Relaxed structures: Ir8Te5S7

Biaxial strain was applied to Ir8Te5S7 in the (001) plane. Positive strain is tensile. Indices refer to the conventional cell of the ordered crystal (P1). The atoms and the rest of the lattice relaxed, so that the only stress is the imposed one.

Ir8Te5S7 (P1), relaxed in r2SCAN (VASP):
20
Lattice="0.1218 -0.0923 -8.9484 0.0809 -6.4067 0.0133 -6.5748 -0.0039 -0.0083" pbc="T T T"
Ir -2.968 -1.672 -8.097
Ir -6.263 -4.942 -7.947
S -0.631 -0.776 -7.662
Te -3.844 -5.771 -7.572
S -0.533 -4.023 -5.787
Te -3.866 -2.558 -5.84
Ir -6.312 -1.771 -5.574
Ir -2.901 -4.86 -5.332
Te -1.515 -0.376 -4.456
S -4.721 -6.14 -4.402
Ir 0.01 -4.902 -3.456
Ir -3.382 -1.657 -3.394
S -2.469 -3.948 -3.147
Te -5.788 -2.508 -3.088
S -5.802 -5.688 -1.304
S -2.594 -0.652 -1.33
Ir -3.5 -4.876 -1.081
Ir -0.181 -1.475 -0.907
Te -1.629 -3.49 -0.078
S -4.953 -2.849 -0.03

Ir8Te5S7 (P1), relaxed in PBEsol (VASP):
20
Lattice="0.1284 -0.0965 -8.8674 0.0837 -6.3711 0.0098 -6.5119 -0.0002 -0.0026" pbc="T T T"
Ir -2.929 -1.663 -8.027
Ir -6.207 -4.918 -7.85
S -0.622 -0.778 -7.591
Te -3.797 -5.736 -7.504
Te -3.818 -2.539 -5.783
S -0.525 -4.012 -5.735
Ir -6.253 -1.76 -5.549
Ir -2.862 -4.832 -5.282
S -4.668 -6.123 -4.359
Te -1.49 -0.376 -4.413
Ir 0.022 -4.88 -3.411
Ir -3.333 -1.656 -3.338
S -2.438 -3.93 -3.112
Te -5.737 -2.486 -3.062
S -5.746 -5.643 -1.281
S -2.563 -0.647 -1.317
Ir -3.47 -4.849 -1.094
Ir -0.177 -1.446 -0.904
Te -1.61 -3.464 -0.09
S -4.903 -2.843 -0.031

Ir8Te5S7 (P1), relaxed in LAK (VASP):
20
Lattice="0.1163 -0.0812 -9.0647 0.0807 -6.4788 0.0222 -6.6904 -0.0056 -0.014" pbc="T T T"
Ir -3.044 -1.681 -8.207
Ir -6.38 -4.997 -8.064
S -0.651 -0.766 -7.779
Te -3.932 -5.83 -7.666
Te -3.948 -2.584 -5.916
S -0.538 -4.056 -5.848
Ir -6.423 -1.807 -5.619
Ir -2.968 -4.906 -5.392
S -4.803 -6.183 -4.46
Te -1.549 -0.375 -4.516
Ir 0.031 -4.962 -3.518
Ir -3.454 -1.67 -3.462
S -2.528 -3.967 -3.197
Te -5.876 -2.543 -3.13
S -5.897 -5.762 -1.321
S -2.652 -0.65 -1.34
Ir -3.554 -4.938 -1.061
Ir -0.179 -1.51 -0.91
Te -1.661 -3.53 -0.067
S -5.045 -2.858 -0.027

Ir8Te5S7 (P1), -2.4% biaxial strain in the (001) plane, relaxed in r2SCAN (VASP):
20
Lattice="0.116 -0.0838 -9.0938 0.0792 -6.2531 0.0167 -6.4173 -0.0035 -0.0099" pbc="T T T"
Ir -2.884 -1.626 -8.228
Ir -6.109 -4.809 -8.056
S -0.6 -0.767 -7.775
Te -3.719 -5.596 -7.684
S -0.508 -3.932 -5.9
Te -3.732 -2.46 -5.942
Ir -6.143 -1.719 -5.672
Ir -2.815 -4.735 -5.419
S -4.616 -5.99 -4.47
Te -1.48 -0.387 -4.527
Ir -0.016 -4.782 -3.492
Ir -3.306 -1.63 -3.434
S -2.421 -3.878 -3.188
Te -5.687 -2.42 -3.133
S -2.546 -0.657 -1.359
S -5.691 -5.53 -1.337
Ir -3.445 -4.764 -1.106
Ir -0.191 -1.429 -0.925
Te -1.59 -3.43 -0.095
S -4.837 -2.779 -0.032

Ir8Te5S7 (P1), -2.4% biaxial strain in the (001) plane, relaxed in PBEsol (VASP):
20
Lattice="0.121 -0.0863 -9.0265 0.0815 -6.2179 0.0145 -6.3555 -0.0003 -0.0055" pbc="T T T"
Ir -2.847 -1.616 -8.173
Ir -6.052 -4.786 -7.972
S -0.587 -0.769 -7.715
Te -3.666 -5.555 -7.629
S -0.496 -3.92 -5.854
Te -3.679 -2.434 -5.894
Ir -6.084 -1.708 -5.658
Ir -2.778 -4.706 -5.374
Te -1.459 -0.388 -4.492
S -4.567 -5.968 -4.433
Ir -0.009 -4.76 -3.451
Ir -3.262 -1.63 -3.382
S -2.395 -3.864 -3.157
Te -5.644 -2.394 -3.113
S -5.641 -5.484 -1.316
S -2.519 -0.654 -1.349
Ir -3.417 -4.739 -1.124
Ir -0.189 -1.401 -0.921
Te -1.57 -3.41 -0.109
S -4.789 -2.771 -0.033

Ir8Te5S7 (P1), -1.2% biaxial strain in the (001) plane, relaxed in r2SCAN (VASP):
20
Lattice="0.1193 -0.0881 -9.0173 0.0802 -6.33 0.0147 -6.4962 -0.0035 -0.0087" pbc="T T T"
Ir -2.926 -1.649 -8.159
Ir -6.185 -4.876 -7.999
S -0.617 -0.771 -7.716
Te -3.782 -5.685 -7.625
Te -3.8 -2.51 -5.888
S -0.522 -3.977 -5.84
Ir -6.227 -1.744 -5.619
Ir -2.858 -4.797 -5.374
Te -1.498 -0.381 -4.489
S -4.669 -6.066 -4.435
Ir -0.004 -4.841 -3.474
Ir -3.343 -1.644 -3.413
S -2.443 -3.913 -3.167
Te -5.736 -2.464 -3.109
S -5.745 -5.609 -1.318
S -2.569 -0.654 -1.343
Ir -3.473 -4.82 -1.092
Ir -0.186 -1.452 -0.916
Te -1.61 -3.46 -0.087
S -4.895 -2.815 -0.031

Ir8Te5S7 (P1), -1.2% biaxial strain in the (001) plane, relaxed in PBEsol (VASP):
20
Lattice="0.1252 -0.0914 -8.9434 0.0826 -6.2944 0.0119 -6.4337 -0.0003 -0.0037" pbc="T T T"
Ir -2.888 -1.64 -8.096
Ir -6.129 -4.852 -7.909
S -0.605 -0.773 -7.651
Te -3.732 -5.646 -7.564
S -0.512 -3.965 -5.791
Te -3.749 -2.488 -5.835
Ir -6.169 -1.733 -5.6
Ir -2.82 -4.77 -5.327
Te -1.474 -0.381 -4.451
S -4.618 -6.046 -4.395
Ir 0.005 -4.819 -3.43
Ir -3.296 -1.643 -3.358
S -2.414 -3.897 -3.134
Te -5.688 -2.44 -3.087
S -5.693 -5.564 -1.296
S -2.539 -0.651 -1.331
Ir -3.442 -4.794 -1.109
Ir -0.183 -1.423 -0.912
Te -1.591 -3.436 -0.099
S -4.846 -2.808 -0.032

Ir8Te5S7 (P1), +1.2% biaxial strain in the (001) plane, relaxed in r2SCAN (VASP):
20
Lattice="0.1231 -0.0956 -8.8852 0.0821 -6.4837 0.0117 -6.654 -0.0036 -0.0086" pbc="T T T"
Ir -3.014 -1.694 -8.043
Ir -6.341 -5.007 -7.897
S -0.645 -0.781 -7.613
Te -3.905 -5.855 -7.523
Te -3.93 -2.604 -5.798
S -0.541 -4.07 -5.741
Ir -6.397 -1.799 -5.534
Ir -2.946 -4.921 -5.292
S -4.772 -6.213 -4.373
Te -1.533 -0.372 -4.425
Ir 0.027 -4.966 -3.441
Ir -3.423 -1.67 -3.376
S -2.5 -3.981 -3.128
Te -5.843 -2.552 -3.069
S -5.86 -5.765 -1.293
S -2.625 -0.649 -1.319
Ir -3.528 -4.932 -1.071
Ir -0.175 -1.5 -0.897
Te -1.649 -3.522 -0.07
S -5.013 -2.88 -0.031

Ir8Te5S7 (P1), +1.2% biaxial strain in the (001) plane, relaxed in PBEsol (VASP):
20
Lattice="0.1307 -0.1004 -8.7978 0.0845 -6.4472 0.0076 -6.5899 -0.0003 -0.0019" pbc="T T T"
Ir -2.972 -1.685 -7.966
Ir -6.284 -4.983 -7.795
S -0.636 -0.783 -7.537
Te -3.859 -5.823 -7.449
S -0.535 -4.059 -5.685
Te -3.884 -2.588 -5.737
Ir -6.338 -1.787 -5.504
Ir -2.904 -4.894 -5.239
Te -1.506 -0.37 -4.378
S -4.718 -6.198 -4.326
Ir 0.039 -4.944 -3.394
Ir -3.373 -1.667 -3.319
S -2.467 -3.962 -3.091
Te -5.788 -2.531 -3.04
S -5.802 -5.721 -1.269
S -2.59 -0.643 -1.304
Ir -3.499 -4.902 -1.082
Ir -0.171 -1.469 -0.895
Te -1.629 -3.493 -0.082
S -4.96 -2.876 -0.031

Ir8Te5S7 (P1), +2.4% biaxial strain in the (001) plane, relaxed in r2SCAN (VASP):
20
Lattice="0.125 -0.1 -8.8253 0.0831 -6.5606 0.0096 -6.7329 -0.0037 -0.0085" pbc="T T T"
Ir -3.06 -1.717 -7.994
Ir -6.418 -5.074 -7.849
S -0.654 -0.788 -7.567
Te -3.963 -5.939 -7.477
Te -3.993 -2.649 -5.759
S -0.543 -4.12 -5.698
Ir -6.483 -1.831 -5.498
Ir -2.992 -4.983 -5.252
Te -1.551 -0.369 -4.395
S -4.82 -6.284 -4.345
Ir 0.05 -5.033 -3.426
Ir -3.468 -1.682 -3.359
S -2.538 -4.013 -3.109
Te -5.9 -2.595 -3.052
S -5.919 -5.844 -1.284
S -2.661 -0.646 -1.309
Ir -3.557 -4.988 -1.063
Ir -0.166 -1.525 -0.887
Te -1.667 -3.554 -0.063
S -5.072 -2.908 -0.031

Ir8Te5S7 (P1), +2.4% biaxial strain in the (001) plane, relaxed in PBEsol (VASP):
20
Lattice="0.1328 -0.106 -8.7317 0.0856 -6.5237 0.0045 -6.6681 -0.0003 -0.0015" pbc="T T T"
Ir -3.017 -1.71 -7.91
Ir -6.362 -5.051 -7.743
S -0.649 -0.791 -7.486
Te -3.92 -5.91 -7.396
Te -3.949 -2.637 -5.695
S -0.541 -4.11 -5.639
Ir -6.424 -1.819 -5.464
Ir -2.948 -4.957 -5.196
S -4.763 -6.271 -4.295
Te -1.521 -0.366 -4.345
Ir 0.063 -5.011 -3.379
Ir -3.417 -1.677 -3.302
S -2.503 -3.991 -3.07
Te -5.842 -2.577 -3.02
S -5.858 -5.8 -1.259
S -2.623 -0.637 -1.294
Ir -3.529 -4.955 -1.071
Ir -0.162 -1.495 -0.886
Te -1.648 -3.523 -0.075
S -5.017 -2.907 -0.031

Ir8Te5S7 (P1), +2.4% biaxial strain in the (001) plane, relaxed in LAK (VASP):
20
Lattice="0.1178 -0.0911 -8.9531 0.0821 -6.6344 0.0173 -6.8511 -0.0062 -0.0157" pbc="T T T"
Ir -3.158 -1.732 -8.122
Ir -6.535 -5.135 -7.976
S -0.66 -0.777 -7.693
Te -4.05 -5.997 -7.584
S -0.524 -4.157 -5.77
Te -4.077 -2.674 -5.841
Ir -6.597 -1.883 -5.555
Ir -3.075 -5.035 -5.311
Te -1.587 -0.373 -4.462
S -4.9 -6.317 -4.41
Ir 0.084 -5.103 -3.494
Ir -3.55 -1.695 -3.43
S -2.612 -4.032 -3.162
Te -5.996 -2.633 -3.101
S -6.016 -5.921 -1.308
S -2.742 -0.641 -1.324
Ir -3.611 -5.055 -1.053
Ir -0.153 -1.567 -0.884
Te -1.7 -3.599 -0.052
S -5.171 -2.899 -0.029

Ir8Te5S7 (P1), +2.4% biaxial strain in the (001) plane, other dimensions held, relaxed in r2SCAN (VASP):
20
Lattice="0.1252 -0.0948 -8.9484 0.0831 -6.5606 0.0137 -6.7329 -0.0037 -0.0084" pbc="T T T"
Ir -3.06 -1.713 -8.106
Ir -6.414 -5.07 -7.962
S -0.645 -0.788 -7.677
Te -3.952 -5.926 -7.579
S -0.537 -4.116 -5.772
Te -3.982 -2.635 -5.837
Ir -6.477 -1.829 -5.562
Ir -2.991 -4.978 -5.319
Te -1.552 -0.368 -4.455
S -4.821 -6.277 -4.402
Ir 0.047 -5.03 -3.473
Ir -3.469 -1.683 -3.409
S -2.547 -4.02 -3.153
Te -5.908 -2.586 -3.093
S -5.924 -5.839 -1.299
S -2.67 -0.655 -1.324
Ir -3.562 -4.993 -1.068
Ir -0.167 -1.527 -0.896
Te -1.668 -3.559 -0.064
S -5.072 -2.905 -0.029

Ir8Te5S7 (P1), +2.4% biaxial strain in the (001) plane, other dimensions held, relaxed in PBEsol (VASP):
20
Lattice="0.1316 -0.099 -8.8677 0.0856 -6.5237 0.0102 -6.6681 -0.0003 -0.0026" pbc="T T T"
Ir -3.017 -1.704 -8.034
Ir -6.357 -5.044 -7.867
S -0.638 -0.792 -7.606
Te -3.907 -5.892 -7.509
Te -3.936 -2.618 -5.781
S -0.533 -4.106 -5.722
Ir -6.418 -1.814 -5.538
Ir -2.948 -4.95 -5.27
S -4.766 -6.261 -4.359
Te -1.524 -0.365 -4.412
Ir 0.06 -5.008 -3.428
Ir -3.42 -1.677 -3.356
S -2.517 -3.999 -3.117
Te -5.853 -2.565 -3.067
S -5.865 -5.795 -1.278
S -2.634 -0.65 -1.312
Ir -3.535 -4.96 -1.078
Ir -0.165 -1.497 -0.896
Te -1.648 -3.53 -0.075
S -5.018 -2.902 -0.031
